Y2Au5P2 (P4/mmm)

This crystal was built from Y2Rh5P2 (P4/mmm) by replacing Rh by Au.

Our DFT code relaxed the cell in r2SCAN, with our DFT code's soft PAW datasets, plane waves to 500 eV, Gaussian smearing of 0.1 eV. A copy was also relaxed with the hybrid HSE06 (our DFT code), PBEsol (our DFT code) and the machine-learned potential PET-OMat-S.

Computing times, on virtual CPUs of a shared AMD EPYC server
Method | k-points | One run
r2SCAN (our DFT code) | 7×7×4 | 44 s on 1 CPU
r2SCAN (VASP) | 7×7×4 | not given
PBEsol (our DFT code) | 7×7×4 | 23 s on 1 CPU
TM (VASP) | 7×7×4 | not given
r2SCAN+rVV10 (our DFT code) | 7×7×4 | 26 s on 1 CPU
HSE06 (our DFT code) | 7×7×4 | 42 s on 6 CPUs
PET-OMat-S | n/a | under 1 s on 1 CPU
One run is the wall time to compute the 9-atom cell from scratch, at fixed geometry with those k-points, plus any analysis of its bands, orbitals and charges, which differs between methods.

A machine-learned potential finds that this structure, once disturbed, distorts and gains at least 93 meV per atom. The formation energy's elemental references include orthorhombic P. HSE06 tends to make a metal's bands too wide and its moments too large, so a GGA is often nearer to measurement. The density of states is a broadened average over interpolated bands, and can be 20% or more from the value at the Fermi level itself.

data_Y2Au5P2
_symmetry_space_group_name_H-M 'P4/mmm'
_symmetry_Int_Tables_number 123
_cell_length_a 4.113
_cell_length_b 4.113
_cell_length_c 10.243
_cell_angle_alpha 90
_cell_angle_beta 90
_cell_angle_gamma 90
loop_
_atom_site_label
_atom_site_fract_x
_atom_site_fract_y
_atom_site_fract_z
P1 0.5 0.5 0.3921
Y1 0 0 0
Y2 0 0 0.5
Au1 0.5 0.5 0
Au2 0 0.5 0.2196

Formation energy (eV/atom): r2SCAN gives −0.540, HSE06 gives −0.516, PBEsol gives −0.540, PET-OMat-S gives −0.501
Volume per atom (Å³): r2SCAN gives 19.25, HSE06 gives 19.20, PBEsol gives 18.62, PET-OMat-S gives 19.60
Bulk modulus (GPa): PBEsol gives 121
Density of states at E_F (states/eV per atom): r2SCAN gives 0.43, HSE06 gives 0.36, PBEsol gives 0.46
Highest phonon at Γ (cm⁻¹): PBEsol gives 389, PET-OMat-S gives 361

It has no band gap in r2SCAN. It has none in HSE06 either.

At 0 K, PBEsol finds no imaginary vibration at the zone centre, though PET-OMat-S finds it unstable against strain.